Relaxed structures: AgCu3Ni2Sn2

Hydrostatic pressure was applied to AgCu3Ni2Sn2. The atoms and the lattice relaxed at each pressure.

AgCu3Ni2Sn2 (R3m), unstable to distortion according to a learned potential, relaxed in PBE (VASP):
{"group": "R3m", "cell": {"a": 4.37, "c": 21.502}, "sites": [["Ag", "3a", 0, 0, 0.6234], ["Cu", "3a", 0, 0, 0.1269], ["Cu", "3a", 0, 0, 0.2451], ["Cu", "3a", 0, 0, 0.7538], ["Ni", "3a", 0, 0, 0.3735], ["Ni", "3a", 0, 0, 0.8761], ["Sn", "3a", 0, 0, 0.0055], ["Sn", "3a", 0, 0, 0.4956]]}

AgCu3Ni2Sn2 (R3m), unstable to distortion according to a learned potential, relaxed in MS2 (GPAW):
{"group": "R3m", "cell": {"a": 4.288, "c": 21.076}, "sites": [["Ag", "3a", 0, 0, 0.6234], ["Cu", "3a", 0, 0, 0.1269], ["Cu", "3a", 0, 0, 0.2453], ["Cu", "3a", 0, 0, 0.7537], ["Ni", "3a", 0, 0, 0.3735], ["Ni", "3a", 0, 0, 0.8761], ["Sn", "3a", 0, 0, 0.0054], ["Sn", "3a", 0, 0, 0.4956]]}

AgCu3Ni2Sn2 (R3m), at 2.5 GPa, relaxed in PBE (VASP):
{"group": "R3m", "cell": {"a": 4.342, "c": 21.354}, "sites": [["Ag", "3a", 0, 0, 0.6234], ["Cu", "3a", 0, 0, 0.1269], ["Cu", "3a", 0, 0, 0.2453], ["Cu", "3a", 0, 0, 0.7537], ["Ni", "3a", 0, 0, 0.3735], ["Ni", "3a", 0, 0, 0.8761], ["Sn", "3a", 0, 0, 0.0055], ["Sn", "3a", 0, 0, 0.4956]]}

AgCu3Ni2Sn2 (R3m), at 5 GPa, relaxed in PBE (VASP):
{"group": "R3m", "cell": {"a": 4.317, "c": 21.222}, "sites": [["Ag", "3a", 0, 0, 0.6234], ["Cu", "3a", 0, 0, 0.1269], ["Cu", "3a", 0, 0, 0.2454], ["Cu", "3a", 0, 0, 0.7537], ["Ni", "3a", 0, 0, 0.3734], ["Ni", "3a", 0, 0, 0.8761], ["Sn", "3a", 0, 0, 0.0054], ["Sn", "3a", 0, 0, 0.4956]]}

AgCu3Ni2Sn2 (R3m), at 10 GPa, relaxed in PBE (VASP):
{"group": "R3m", "cell": {"a": 4.272, "c": 20.992}, "sites": [["Ag", "3a", 0, 0, 0.6235], ["Cu", "3a", 0, 0, 0.1269], ["Cu", "3a", 0, 0, 0.2455], ["Cu", "3a", 0, 0, 0.7536], ["Ni", "3a", 0, 0, 0.3734], ["Ni", "3a", 0, 0, 0.8762], ["Sn", "3a", 0, 0, 0.0053], ["Sn", "3a", 0, 0, 0.4956]]}

AgCu3Ni2Sn2 (R3m), at 10 GPa, relaxed in MS2 (GPAW):
{"group": "R3m", "cell": {"a": 4.207, "c": 20.662}, "sites": [["Ag", "3a", 0, 0, 0.3765], ["Cu", "3a", 0, 0, 0.2465], ["Cu", "3a", 0, 0, 0.7544], ["Cu", "3a", 0, 0, 0.8731], ["Ni", "3a", 0, 0, 0.1238], ["Ni", "3a", 0, 0, 0.6267], ["Sn", "3a", 0, 0, 0.5044], ["Sn", "3a", 0, 0, 0.9946]]}
